Relaxed structures: RbCd4P2As

One point defect at a time was put into RbCd4P2As: P vacancy; Rb vacancy; H interstitial. The perfect cell has 32 atoms. Its lattice was held, and the atoms relaxed.

RbCd4P2As (R-3m), relaxed in PBEsol (GPAW):
{"group": "R-3m", "cell": {"a": 4.365, "c": 36.491}, "sites": [["As", "3b", 0, 0, 0.5], ["Cd", "6c", 0, 0, 0.1988], ["Cd", "6c", 0, 0, 0.4115], ["P", "6c", 0, 0, 0.2689], ["Rb", "3a", 0, 0, 0]]}

A neutral P vacancy in RbCd4P2As (R-3m), 32-atom cell, spin-polarized, relaxed in r2SCAN (VASP):
{"group": "R3m", "cell": {"a": 8.827, "c": 37.167}, "sites": [["As", "3a", 0, 0, 0.9959], ["As", "9b", 0.1675, 0.335, 0.3361], ["Cd", "3a", 0, 0, 0.0898], ["Cd", "3a", 0, 0, 0.303], ["Cd", "3a", 0, 0, 0.7176], ["Cd", "3a", 0, 0, 0.9153], ["Cd", "9b", 0.0005, 0.5002, 0.9085], ["Cd", "9b", 0.0119, 0.506, 0.0827], ["Cd", "9b", 0.0176, 0.5088, 0.6968], ["Cd", "9b", 0.0258, 0.5129, 0.3024], ["P", "3a", 0, 0, 0.2316], ["P", "9b", 0.0009, 0.5005, 0.7678], ["P", "9b", 0.1672, 0.3344, 0.5659], ["Rb", "3a", 0, 0, 0.4983], ["Rb", "9b", 0.004, 0.502, 0.4996]]}

A neutral P vacancy in RbCd4P2As (R-3m), 32-atom cell, spin-polarized, relaxed in PBEsol (GPAW):
{"group": "R3m", "cell": {"a": 8.731, "c": 36.491}, "sites": [["As", "3a", 0, 0, 0.5037], ["As", "9b", 0.0069, 0.5034, 0.4973], ["Cd", "3a", 0, 0, 0.1962], ["Cd", "3a", 0, 0, 0.4126], ["Cd", "3a", 0, 0, 0.5854], ["Cd", "3a", 0, 0, 0.7821], ["Cd", "9b", 0.1667, 0.3334, 0.9232], ["Cd", "9b", 0.1728, 0.3455, 0.7505], ["Cd", "9b", 0.1728, 0.3457, 0.1367], ["Cd", "9b", 0.1762, 0.3525, 0.5315], ["P", "3a", 0, 0, 0.268], ["P", "9b", 0.001, 0.5005, 0.2685], ["P", "9b", 0.1674, 0.3348, 0.0652], ["Rb", "3a", 0, 0, 0.0015], ["Rb", "9b", 0.1672, 0.3344, 0.3337]]}

A neutral Rb vacancy in RbCd4P2As (R-3m), 32-atom cell, relaxed in r2SCAN (VASP):
{"group": "R-3m", "cell": {"a": 8.827, "c": 37.167}, "sites": [["As", "3b", 0, 0, 0.5], ["As", "9d", 0, 0.5, 0.5], ["Cd", "6c", 0, 0, 0.1996], ["Cd", "6c", 0, 0, 0.412], ["Cd", "18h", 0.0022, 0.5011, 0.8011], ["Cd", "18h", 0.0048, 0.5024, 0.5925], ["P", "6c", 0, 0, 0.2685], ["P", "18h", 0.0021, 0.501, 0.2679], ["Rb", "9e", 0, 0.5, 0]]}

A neutral Rb vacancy in RbCd4P2As (R-3m), 32-atom cell, relaxed in PBEsol (GPAW):
{"group": "R-3m", "cell": {"a": 8.731, "c": 36.491}, "sites": [["As", "3b", 0, 0, 0.5], ["As", "9d", 0, 0.5, 0.5], ["Cd", "6c", 0, 0, 0.1996], ["Cd", "6c", 0, 0, 0.413], ["Cd", "18h", 0.0016, 0.5008, 0.8008], ["Cd", "18h", 0.0043, 0.5022, 0.5911], ["P", "6c", 0, 0, 0.269], ["P", "18h", 0.0019, 0.5009, 0.2686], ["Rb", "9e", 0, 0.5, 0]]}

A neutral H interstitial in RbCd4P2As (R-3m), 32-atom cell, relaxed in r2SCAN (VASP):
33
Lattice="8.8266 0 0 4.4133 -7.644 0 0 -5.096 -12.3889" pbc="T T T"
Rb 10.966 -8.88 -12.356
Rb 4.39 -12.676 -12.336
Rb 8.716 -12.676 -12.336
Rb 6.553 -8.93 -12.336
P 6.553 -11.427 -9.953
P 10.966 -11.424 -9.912
P 4.344 -7.607 -9.913
P 8.762 -7.607 -9.912
Cd 4.346 -10.153 -9.486
Cd 8.76 -10.153 -9.486
Cd 2.14 -6.331 -9.486
Cd 6.553 -6.331 -9.516
Cd 2.14 -3.782 -7.364
Cd 4.38 -7.587 -7.322
Cd 8.726 -7.586 -7.32
Cd 6.553 -3.822 -7.32
As 6.553 -6.332 -6.133
As 10.967 -6.273 -6.101
As 4.298 -2.538 -6.098
As 8.808 -2.538 -6.098
Cd 10.966 -8.878 -5.384
Cd 6.553 -8.841 -4.938
Cd 4.38 -5.077 -4.938
Cd 8.726 -5.077 -4.939
Cd 10.967 -6.292 -2.918
Cd 4.312 -2.53 -2.917
Cd 8.794 -2.53 -2.918
Cd 6.553 -6.332 -2.825
P 6.553 -1.236 -2.443
P 4.349 -5.059 -2.332
P 8.757 -5.059 -2.333
P 2.14 -1.233 -2.332
H 6.553 -1.236 -1

A neutral H interstitial in RbCd4P2As (R-3m), 32-atom cell, relaxed in PBEsol (GPAW):
33
Lattice="8.7307 0 0 4.3654 -7.561 0 0 -5.0407 -12.1637" pbc="T T T"
Rb 8.632 -12.544 -12.11
Rb 13.062 -12.544 -12.109
Rb 6.482 -8.821 -12.112
Rb 10.846 -8.785 -12.129
P 6.482 -11.303 -9.808
P 4.297 -7.524 -9.751
P 10.847 -11.301 -9.745
P 8.666 -7.524 -9.749
Cd 4.299 -10.043 -9.285
Cd 8.665 -10.042 -9.284
Cd 2.116 -6.262 -9.287
Cd 6.481 -6.263 -9.278
Cd 2.119 -3.74 -7.256
Cd 4.311 -7.515 -7.189
Cd 8.653 -7.514 -7.187
Cd 6.483 -3.759 -7.183
As 6.48 -6.266 -6.045
As 10.848 -6.186 -5.987
As 4.236 -2.518 -5.984
As 8.731 -2.518 -5.985
Cd 10.849 -8.781 -5.309
Cd 6.483 -8.724 -4.831
Cd 4.352 -5.031 -4.834
Cd 8.611 -5.032 -4.837
Cd 10.847 -6.224 -2.9
Cd 4.264 -2.503 -2.894
Cd 8.699 -2.503 -2.896
Cd 6.481 -6.264 -2.781
P 6.481 -1.224 -2.441
P 4.298 -5.005 -2.261
P 8.664 -5.004 -2.264
P 2.116 -1.223 -2.257
H 6.483 -1.219 -0.976
